Relaxed structures: MoW3

The amount of Nb in strained MoW3 was varied, by putting it in place of one Mo atom in cells of 32 and 16 atoms. In each cell the atoms and the lattice normal to the strained plane relaxed.

MoW3 (I4/mmm), under +1% of biaxial strain in the (001) plane, relaxed in PBEsol (Quantum ESPRESSO):
{"group": "I4/mmm", "cell": {"a": 4.494, "c": 6.244}, "sites": [["Mo", "2a", 0, 0, 0], ["W", "2b", 0, 0, 0.5], ["W", "4d", 0, 0.5, 0.25]]}

Nb substituting for Mo in MoW3 (I4/mmm), under +1% of biaxial strain in the (001) plane, 12.5% Nb, relaxed in PBEsol (Quantum ESPRESSO):
{"group": "I4/mmm", "cell": {"a": 8.987, "c": 12.533}, "sites": [["Mo", "2b", 0, 0, 0.5], ["Mo", "4c", 0, 0.5, 0], ["Mo", "8f", 0.25, 0.25, 0.25], ["Nb", "2a", 0, 0, 0], ["W", "4d", 0, 0.5, 0.25], ["W", "4e", 0, 0, 0.2505], ["W", "8h", 0.2495, 0.2495, 0.5], ["W", "16n", 0, 0.2495, 0.3752], ["W", "16n", 0, 0.2516, 0.1257]]}

Nb substituting for Mo in MoW3 (I4/mmm), under +1% of biaxial strain in the (001) plane, 25% Nb, relaxed in PBEsol (Quantum ESPRESSO):
{"group": "I4/mmm", "cell": {"a": 6.355, "c": 12.541}, "sites": [["Mo", "2b", 0, 0, 0.5], ["Mo", "4d", 0, 0.5, 0.25], ["Nb", "2a", 0, 0, 0], ["W", "4c", 0, 0.5, 0], ["W", "4e", 0, 0, 0.2506], ["W", "16m", 0.2489, 0.2489, 0.3745]]}
